Relaxed structures: Pb2Cd4Se3Te3

Hydrostatic pressure was applied to Pb2Cd4Se3Te3. The atoms and the lattice relaxed at each pressure.

Pb2Cd4Se3Te3 (Cm), at 1.5 GPa, relaxed in PBEsol (VASP):
{"group": "Cm", "cell": {"a": 7.27, "b": 13.03, "c": 8.441, "beta": 113.75}, "sites": [["Cd", "2a", 0.1463, 0.5, 0.0076], ["Cd", "2a", 0.1804, 0.5, 0.4445], ["Cd", "4b", 0.2168, 0.1612, 0.5129], ["Pb", "4b", 0.0955, 0.1593, 0.0648], ["Se", "2a", 0.4734, 0.5, 0.3342], ["Se", "4b", 0.4904, 0.1757, 0.381], ["Te", "2a", 0.3639, 0.5, 0.8036], ["Te", "4b", 0.3654, 0.1581, 0.8714]]}

Pb2Cd4Se3Te3 (Cm), at 3 GPa, relaxed in PBEsol (VASP):
{"group": "Cm", "cell": {"a": 7.169, "b": 12.831, "c": 8.369, "beta": 113.74}, "sites": [["Cd", "2a", 0.1475, 0.5, 0.0151], ["Cd", "2a", 0.1771, 0.5, 0.4366], ["Cd", "4b", 0.23, 0.1612, 0.5184], ["Pb", "4b", 0.087, 0.1573, 0.0668], ["Se", "2a", 0.4815, 0.5, 0.3375], ["Se", "4b", 0.4926, 0.1788, 0.3732], ["Te", "2a", 0.3522, 0.5, 0.7966], ["Te", "4b", 0.3613, 0.1576, 0.8738]]}

Pb2Cd4Se3Te3 (Cm), at 4.5 GPa, relaxed in PBEsol (VASP):
{"group": "Cm", "cell": {"a": 7.132, "b": 12.484, "c": 8.128, "beta": 110.53}, "sites": [["Cd", "2a", 0.1353, 0.5, 0.4248], ["Cd", "2a", 0.1752, 0.5, 0.0029], ["Cd", "4b", 0.2082, 0.1578, 0.5287], ["Pb", "4b", 0.0996, 0.1487, 0.0708], ["Se", "2a", 0.4636, 0.5, 0.341], ["Se", "4b", 0.4719, 0.1852, 0.3717], ["Te", "2a", 0.3828, 0.5, 0.7721], ["Te", "4b", 0.3918, 0.1601, 0.8834]]}
